Relaxed structures: PtPdSe2S2

Films of PtPdSe2S2 with (001) faces were cut to different thicknesses. Each has the bulk's composition, and bare surfaces. Indices refer to the conventional cell of the ordered crystal (P21/c). The in-plane lattice was held at the bulk's, and all atoms relaxed.

The (001) surface of PtPdSe2S2 (P21/c), 5.6 Å film, relaxed in LDA (GPAW):
12
Lattice="7.7331 0 0 0 5.4843 0 0 0 17.1463" pbc="T T F"
Se 2.944 0.699 6.251
S 1.211 3.471 6.51
Pd 3.197 2.737 7.415
Pt 0.977 5.481 7.471
S 0.062 2.055 7.643
Se 4.36 4.753 7.57
S 0.355 4.797 9.503
Se 3.79 2.011 9.576
Pt 7.172 2.739 9.675
Pd 4.953 5.479 9.731
S 6.939 0.729 10.636
Se 5.206 3.441 10.896

The (001) surface of PtPdSe2S2 (P21/c), 8.4 Å film, relaxed in LDA (GPAW):
18
Lattice="7.7331 0 0 0 5.4843 0 0 0 19.9594" pbc="T T F"
Se 3.062 0.736 6.137
S 1.214 3.506 6.456
Pd 3.378 2.843 7.119
Pt 1.069 0.06 7.359
Se 4.436 4.905 7.647
S 0.182 2.131 7.748
Se 3.272 2.145 9.432
S 0.934 4.862 9.49
Pd 4.117 0 9.98
Pt 0.25 2.742 9.98
S 7.299 0.623 10.469
Se 4.961 3.34 10.527
S 0.318 3.353 12.211
Se 3.798 0.579 12.312
Pt 7.165 5.424 12.601
Pd 4.856 2.641 12.841
S 7.019 1.978 13.504
Se 5.171 4.748 13.822

The (001) surface of PtPdSe2S2 (P21/c), 11.3 Å film, relaxed in LDA (GPAW):
24
Lattice="7.7331 0 0 0 5.4843 0 0 0 22.7726" pbc="T T F"
Se 2.993 0.702 6.118
S 1.172 3.477 6.455
Pd 3.354 2.82 7.059
Pt 1.004 0.038 7.346
Se 4.467 4.865 7.551
S 0.125 2.104 7.761
Se 3.41 2.096 9.328
S 0.917 4.831 9.463
Pd 4.147 5.414 9.887
Pt 0.322 2.704 9.981
S 7.412 0.579 10.642
Se 4.966 3.277 10.654
Se 3.351 0.535 12.119
S 0.905 3.321 12.13
Pt 0.261 5.446 12.791
Pd 4.169 2.672 12.886
S 7.4 2.089 13.31
Se 4.907 4.838 13.445
S 0.459 4.846 15.012
Se 3.85 2.123 15.221
Pt 7.313 2.78 15.427
Pd 4.963 0.077 15.713
S 7.144 0.735 16.318
Se 5.324 3.444 16.654
